N2Te3O2 (C2/c)

This crystal was derived from N2S3O2 (C2/c) by replacing S by Te.

How was it computed?
Structure relaxed by rev-vdW-DF2 in the program VASP.

Computing times, on virtual CPUs of a shared Intel Xeon server
Method | k-points | One run
rev-vdW-DF2 (VASP) | 7×7×4 | 3.3 min on 12 CPUs
r2SCAN+D3(BJ) (VASP) | 7×7×4 | 3.2 min on 16 CPUs
HSE06+D3(BJ) (VASP) | 4×4×3 | 71 min on 16 CPUs
One run is the wall time to compute the 14-atom cell from scratch, at fixed geometry with those k-points, plus any analysis of its bands, orbitals and charges, which differs between methods.

An atom moved by 1.1 Å as the cell relaxed, so its bonds may not be those that it was built with. The cell's proportions changed by 48% as it relaxed. A machine-learned potential finds that this structure, once disturbed, distorts and gains at least 86 meV per atom. The density of states is a broadened average over interpolated bands, and can be 20% or more from the value at the Fermi level itself.

What does the calculation predict?
Method | Formation energy (eV/atom) | Volume per atom (Å³) | Density of states within 0.4 eV of E_F (states/eV per atom)
rev-vdW-DF2 | 0.101 | 17.60 | 0.18

It has no band gap in rev-vdW-DF2, and the states at the Fermi level are mainly Te p and N p. With 9×9×6 k-points in place of 7×7×4, rev-vdW-DF2 gives a density of states within 0.4 eV of E_F of 0.20 states/eV per atom.

What is known of its stability?
In rev-vdW-DF2 it is unstable against its elements.

Where are the atoms?
The crystal is monoclinic (C2/c). Its primitive cell in extended XYZ format, in Å:
14
Lattice="9.6361 -1.9205 1.0757 9.6361 1.9205 1.0757 -0.1116 0 6.6455" pbc="T T T"
N 1.32 -0.16 1.315
N 17.841 0.16 7.482
N 17.897 -0.16 4.16
N 1.264 0.16 4.637
O 13.006 0.016 6.592
O 6.154 -0.016 2.205
O 6.098 0.016 5.528
O 13.062 -0.016 3.269
Te 9.608 -0.623 2.737
Te 9.552 0.623 6.06
Te 3.247 0.004 1.389
Te 15.913 -0.004 7.408
Te 15.969 0.004 4.085
Te 3.191 -0.004 4.712